Relaxed structures: YScTa2O8

In YScTa2O8, a fraction x of the Ta atoms was replaced by Nb. Every composition used one cell of 12 atoms with 2 of these sites, and the atoms and the lattice relaxed.

YScTa2O8 (P2), relaxed in r2SCAN+D3(BJ)-ATM:
{"group": "P2", "cell": {"a": 4.967, "b": 5.64, "c": 5.179, "beta": 93.5}, "sites": [["O", "2e", 0.2398, 0.1134, 0.3389], ["O", "2e", 0.2417, 0.8985, 0.8598], ["O", "2e", 0.2681, 0.4039, 0.7925], ["O", "2e", 0.2974, 0.592, 0.2949], ["Sc", "1a", 0, 0.1925, 0], ["Ta", "1c", 0.5, 0.6829, 0], ["Ta", "1d", 0.5, 0.3156, 0.5], ["Y", "1b", 0, 0.7933, 0.5]]}

YScTaNbO8 (P2), relaxed in r2SCAN:
{"group": "P2", "cell": {"a": 4.982, "b": 5.643, "c": 5.184, "beta": 93.46}, "sites": [["Nb", "1d", 0.5, 0.3119, 0.5], ["O", "2e", 0.2395, 0.1141, 0.3393], ["O", "2e", 0.2421, 0.8996, 0.8589], ["O", "2e", 0.2675, 0.4053, 0.7916], ["O", "2e", 0.297, 0.5921, 0.293], ["Sc", "1a", 0, 0.1935, 0], ["Ta", "1c", 0.5, 0.6835, 0], ["Y", "1b", 0, 0.7889, 0.5]]}

YScTaNbO8 (P2), relaxed in PBE:
{"group": "P2", "cell": {"a": 4.985, "b": 5.755, "c": 5.222, "beta": 92.82}, "sites": [["Nb", "1d", 0.5, 0.3161, 0.5], ["O", "2e", 0.2387, 0.1209, 0.3407], ["O", "2e", 0.2409, 0.8925, 0.8612], ["O", "2e", 0.2721, 0.3985, 0.8001], ["O", "2e", 0.2984, 0.5969, 0.3008], ["Sc", "1a", 0, 0.1885, 0], ["Ta", "1c", 0.5, 0.6787, 0], ["Y", "1b", 0, 0.7992, 0.5]]}

YScTaNbO8 (P2), relaxed in r2SCAN+D3(BJ)-ATM:
{"group": "P2", "cell": {"a": 4.984, "b": 5.6, "c": 5.172, "beta": 93.76}, "sites": [["Nb", "1d", 0.5, 0.3097, 0.5], ["O", "2e", 0.24, 0.1105, 0.3382], ["O", "2e", 0.2426, 0.9033, 0.8572], ["O", "2e", 0.265, 0.4085, 0.7871], ["O", "2e", 0.2952, 0.5894, 0.2889], ["Sc", "1a", 0, 0.1967, 0], ["Ta", "1c", 0.5, 0.686, 0], ["Y", "1b", 0, 0.7843, 0.5]]}

YScNb2O8 (P2), relaxed in r2SCAN:
{"group": "P2", "cell": {"a": 4.999, "b": 5.597, "c": 5.168, "beta": 93.62}, "sites": [["Nb", "1c", 0.5, 0.6932, 0], ["Nb", "1d", 0.5, 0.3072, 0.5], ["O", "2e", 0.2421, 0.1076, 0.3356], ["O", "2e", 0.2423, 0.9047, 0.855], ["O", "2e", 0.2604, 0.4093, 0.7803], ["O", "2e", 0.2955, 0.5868, 0.2841], ["Sc", "1a", 0, 0.2033, 0], ["Y", "1b", 0, 0.7795, 0.5]]}

YScNb2O8 (P2), relaxed in PBE:
{"group": "P2", "cell": {"a": 4.991, "b": 5.751, "c": 5.204, "beta": 92.64}, "sites": [["Nb", "1c", 0.5, 0.6852, 0], ["Nb", "1d", 0.5, 0.3136, 0.5], ["O", "2e", 0.2401, 0.1182, 0.3387], ["O", "2e", 0.2413, 0.8934, 0.8597], ["O", "2e", 0.2683, 0.3987, 0.7955], ["O", "2e", 0.2989, 0.5948, 0.2976], ["Sc", "1a", 0, 0.1951, 0], ["Y", "1b", 0, 0.7959, 0.5]]}

YScNb2O8 (P2), relaxed in r2SCAN+D3(BJ)-ATM:
{"group": "P2", "cell": {"a": 5.006, "b": 5.512, "c": 5.158, "beta": 94.21}, "sites": [["Nb", "1c", 0.5, 0.6987, 0], ["Nb", "1d", 0.5, 0.3027, 0.5], ["O", "2e", 0.2436, 0.0999, 0.3327], ["O", "2e", 0.2437, 0.9125, 0.851], ["O", "2e", 0.2559, 0.4162, 0.7686], ["O", "2e", 0.2899, 0.5797, 0.2723], ["Sc", "1a", 0, 0.2116, 0], ["Y", "1b", 0, 0.7703, 0.5]]}
